Relaxed structures: BaHfSbBi

Films of BaHfSbBi with (11-20) faces were cut to different thicknesses. Each has the bulk's composition, and bare surfaces. The in-plane lattice was held at the bulk's, and all atoms relaxed.

The (11-20) surface of BaHfSbBi (R3m), 4.4 Å film, relaxed in PBE (Quantum ESPRESSO):
8
Lattice="8.3468 0.0007 0 -2.3253 7.2666 0 0 0 15.2063" pbc="T T F"
Bi 2.24 6.84 6.232
Ba 1.476 1.928 6.307
Sb 6.802 3.99 6.411
Hf 4.535 5.409 7.434
Hf 5.698 1.776 7.772
Sb 7.964 0.357 8.795
Ba 0.314 5.562 8.899
Bi 3.403 3.207 8.974

The (11-20) surface of BaHfSbBi (R3m), 6.6 Å film, relaxed in PBE (Quantum ESPRESSO):
12
Lattice="8.3468 0.0007 0 -2.3253 7.2666 0 0 0 17.4125" pbc="T T F"
Ba 1.318 1.791 6.07
Bi 4.872 0.128 6.292
Sb 6.594 3.582 6.439
Hf 4.54 5.424 7.234
Sb 8.269 0.222 8.706
Hf 5.776 1.849 8.706
Bi 3.062 3.281 8.706
Ba 0.381 5.501 8.706
Hf 4.54 5.424 10.179
Sb 6.594 3.582 10.973
Bi 4.872 0.128 11.12
Ba 1.318 1.791 11.342

The (11-20) surface of BaHfSbBi (R3m), 8.8 Å film, relaxed in PBE (Quantum ESPRESSO):
16
Lattice="8.3468 0.0007 0 -2.3253 7.2666 0 0 0 19.6188" pbc="T T F"
Bi 2.514 7.26 6.219
Sb 6.577 3.662 6.336
Ba 1.374 1.778 6.354
Hf 4.561 5.462 7.183
Hf 5.739 1.847 8.448
Ba 0.336 5.471 8.397
Sb 8.075 0.028 8.934
Bi 3.256 3.562 8.871
Sb 6.912 3.661 10.685
Bi 2.094 7.195 10.748
Ba 1.499 1.838 11.222
Hf 4.576 5.48 11.17
Hf 5.724 1.829 12.436
Sb 7.74 0.029 13.283
Ba 0.211 5.411 13.265
Bi 3.677 3.627 13.4
